Relaxed structures: Hf2TiRuN4

Hydrostatic pressure was applied to Hf2TiRuN4. The atoms and the lattice relaxed at each pressure.

Hf2TiRuN4 (Pmmm), unstable to distortion according to a learned potential, relaxed in SCAN (VASP):
{"group": "Pmmm", "cell": {"a": 3.139, "b": 4.404, "c": 6.142}, "sites": [["Hf", "2q", 0, 0, 0.2453], ["N", "1b", 0.5, 0, 0], ["N", "1d", 0.5, 0, 0.5], ["N", "2r", 0, 0.5, 0.2605], ["Ru", "1f", 0.5, 0.5, 0], ["Ti", "1h", 0.5, 0.5, 0.5]]}

Hf2TiRuN4 (Pmmm), unstable to distortion according to a learned potential, relaxed in LDA (SIESTA):
{"group": "Pmmm", "cell": {"a": 3.12, "b": 4.381, "c": 6.061}, "sites": [["Hf", "2q", 0, 0, 0.245], ["N", "1b", 0.5, 0, 0], ["N", "1d", 0.5, 0, 0.5], ["N", "2r", 0, 0.5, 0.2589], ["Ru", "1f", 0.5, 0.5, 0], ["Ti", "1h", 0.5, 0.5, 0.5]]}

Hf2TiRuN4 (Pmmm), at 2 GPa, relaxed in PBE (VASP):
{"group": "Pmmm", "cell": {"a": 3.156, "b": 4.434, "c": 6.155}, "sites": [["Hf", "2q", 0, 0, 0.2446], ["N", "1b", 0.5, 0, 0], ["N", "1d", 0.5, 0, 0.5], ["N", "2r", 0, 0.5, 0.2608], ["Ru", "1f", 0.5, 0.5, 0], ["Ti", "1h", 0.5, 0.5, 0.5]]}

Hf2TiRuN4 (Pmmm), at 2 GPa, relaxed in LDA (SIESTA):
{"group": "Pmmm", "cell": {"a": 3.114, "b": 4.37, "c": 6.047}, "sites": [["Hf", "2q", 0, 0, 0.2451], ["N", "1b", 0.5, 0, 0], ["N", "1d", 0.5, 0, 0.5], ["N", "2r", 0, 0.5, 0.2588], ["Ru", "1f", 0.5, 0.5, 0], ["Ti", "1h", 0.5, 0.5, 0.5]]}

Hf2TiRuN4 (Pmmm), at 4 GPa, relaxed in PBE (VASP):
{"group": "Pmmm", "cell": {"a": 3.149, "b": 4.423, "c": 6.14}, "sites": [["Hf", "2q", 0, 0, 0.2447], ["N", "1b", 0.5, 0, 0], ["N", "1d", 0.5, 0, 0.5], ["N", "2r", 0, 0.5, 0.2607], ["Ru", "1f", 0.5, 0.5, 0], ["Ti", "1h", 0.5, 0.5, 0.5]]}

Hf2TiRuN4 (Pmmm), at 4 GPa, relaxed in LDA (SIESTA):
{"group": "Pmmm", "cell": {"a": 3.109, "b": 4.36, "c": 6.033}, "sites": [["Hf", "2q", 0, 0, 0.2452], ["N", "1b", 0.5, 0, 0], ["N", "1d", 0.5, 0, 0.5], ["N", "2r", 0, 0.5, 0.2587], ["Ru", "1f", 0.5, 0.5, 0], ["Ti", "1h", 0.5, 0.5, 0.5]]}

Hf2TiRuN4 (Pmmm), at 6 GPa, relaxed in PBE (VASP):
{"group": "Pmmm", "cell": {"a": 3.143, "b": 4.412, "c": 6.125}, "sites": [["Hf", "2q", 0, 0, 0.2448], ["N", "1b", 0.5, 0, 0], ["N", "1d", 0.5, 0, 0.5], ["N", "2r", 0, 0.5, 0.2605], ["Ru", "1f", 0.5, 0.5, 0], ["Ti", "1h", 0.5, 0.5, 0.5]]}

Hf2TiRuN4 (Pmmm), at 6 GPa, relaxed in SCAN (VASP):
{"group": "Pmmm", "cell": {"a": 3.12, "b": 4.375, "c": 6.099}, "sites": [["Hf", "2q", 0, 0, 0.2456], ["N", "1b", 0.5, 0, 0], ["N", "1d", 0.5, 0, 0.5], ["N", "2r", 0, 0.5, 0.2601], ["Ru", "1f", 0.5, 0.5, 0], ["Ti", "1h", 0.5, 0.5, 0.5]]}

Hf2TiRuN4 (Pmmm), at 6 GPa, relaxed in LDA (SIESTA):
{"group": "Pmmm", "cell": {"a": 3.103, "b": 4.35, "c": 6.02}, "sites": [["Hf", "2q", 0, 0, 0.2453], ["N", "1b", 0.5, 0, 0], ["N", "1d", 0.5, 0, 0.5], ["N", "2r", 0, 0.5, 0.2587], ["Ru", "1f", 0.5, 0.5, 0], ["Ti", "1h", 0.5, 0.5, 0.5]]}
